Magnetic moments of Sr2VTaO6 (I4/m)

The starting structure is Materials Project mp-1205944.

VASP relaxed the atoms and the lattice in PBE+U, with PBE PAW potentials (O, V_pv, Sr_sv, Ta_pv), a 520 eV cutoff, Gaussian smearing of 0.05 eV, U = 3.25 eV on V d and 5×5×5 k-points along the computed cell's own vectors. r2SCAN was run once at that geometry, with no U, from the same starting spins. The spins are collinear and spin–orbit coupling is left out, so no moment has an orbital part. An atom's moment is the part within a sphere round it, so the atoms' moments needn't add up to the cell's. In a test, such moments on V to Ni lay typically 0.2 to 0.4 μB from measured ordered moments. In a test, a search of spin orders like the one below ended with antiparallel spins for three in four known antiferromagnets, and with parallel ones for seven in eight ferromagnets.

Computing times, on virtual CPUs of a shared server
Method | k-points | Work | Runs | Total CPU time
PBE+U (VASP) | 5×5×5 | 1 cell of 20 atoms, relaxed | 9 | 6.2 h
r2SCAN (VASP) | 5×5×5 | 1 cell of 20 atoms, fixed geometry | 1 | 13 h
A total includes any relaxation, mostly from another method's geometry, and further runs for band edges, spin states, other properties or references, whose cells and meshes can differ.

The PBE+U formation energy is against the pure elements, each relaxed by the same method but with no U on V. It includes the fitted corrections of Wang et al. (2021) that the Materials Project uses: −0.687 eV for each O and −1.700 eV for each V. In a test on known compounds, such values lay typically 0.05 eV per atom from measured enthalpies, and over 0.18 in one case of ten. It doesn't show whether the crystal is stable against other compounds.

Property | Method and value
Net spin moment of the 20-atom cell | PBE+U gives 0.00 μB, r2SCAN gives 0.00 μB
Formation energy | PBE+U gives −3.279 eV/atom
Volume | PBE+U gives 12.90 Å³ per atom

In PBE+U the state given has antiparallel spins that cancel, and a gap at the computed k-points. Its spins started with sizes of 3 μB on V. The cell was doubled to hold this order. The crystal was first relaxed from a start with parallel spins, and two other patterns of signs were then tried at that geometry. The lower lay 12 meV per atom of V below the first state, so it was relaxed in its turn and is the one given. The first had parallel spins, with a net moment of 4.00 μB for this cell. An order that wasn't tried may lie lower. The relaxation kept the symmetry of the atoms and their starting spins. Any distortions of under 0.02 Å were then averaged out.

The crystal is tetragonal (I4/m). Its 20-atom cell in JSON:
{"lattice_angstrom": [[0.0, 5.6133, 0.0], [-2.8066, 2.8066, 4.0945], [8.4199, -2.8066, 4.0945]], "species": ["O", "O", "O", "O", "O", "O", "O", "O", "O", "O", "O", "O", "V", "V", "Sr", "Sr", "Sr", "Sr", "Ta", "Ta"], "fractional": [[0.628, 0.1158, 0.372], [0.872, 0.3842, 0.128], [0.1432, 0.6455, 0.3545], [0.3568, 0.8545, 0.1455], [0.8147, 0.8943, 0.1057], [0.6853, 0.6057, 0.3943], [0.128, 0.6158, 0.872], [0.372, 0.8842, 0.628], [0.6432, 0.1455, 0.8545], [0.8568, 0.3545, 0.6455], [0.3147, 0.3943, 0.6057], [0.1853, 0.1057, 0.8943], [0.0, 0.0, 0.0], [0.5, 0.5, 0.5], [0.125, 0.125, 0.375], [0.375, 0.375, 0.125], [0.625, 0.625, 0.875], [0.875, 0.875, 0.625], [0.75, 0.75, 0.25], [0.25, 0.25, 0.75]]}

Spin moments in μB, in the same order of atoms:
PBE+U: 0.00 0.00 0.01 −0.01 −0.01 0.01 0.00 0.00 −0.01 0.01 0.01 −0.01 1.84 −1.84 0.00 0.00 0.00 0.00 0.00 0.00
r2SCAN: −0.01 0.01 0.01 −0.01 −0.01 0.01 0.01 −0.01 −0.01 0.01 0.01 −0.01 1.77 −1.77 0.00 0.00 0.00 0.00 0.00 0.00

The measured lattice constant a is 5.60363 Å (Barnes et al., 2006), while PBE+U gives 5.613 Å. The measured lattice constant c is 7.94513 Å (Barnes et al., 2006), while PBE+U gives 8.189 Å.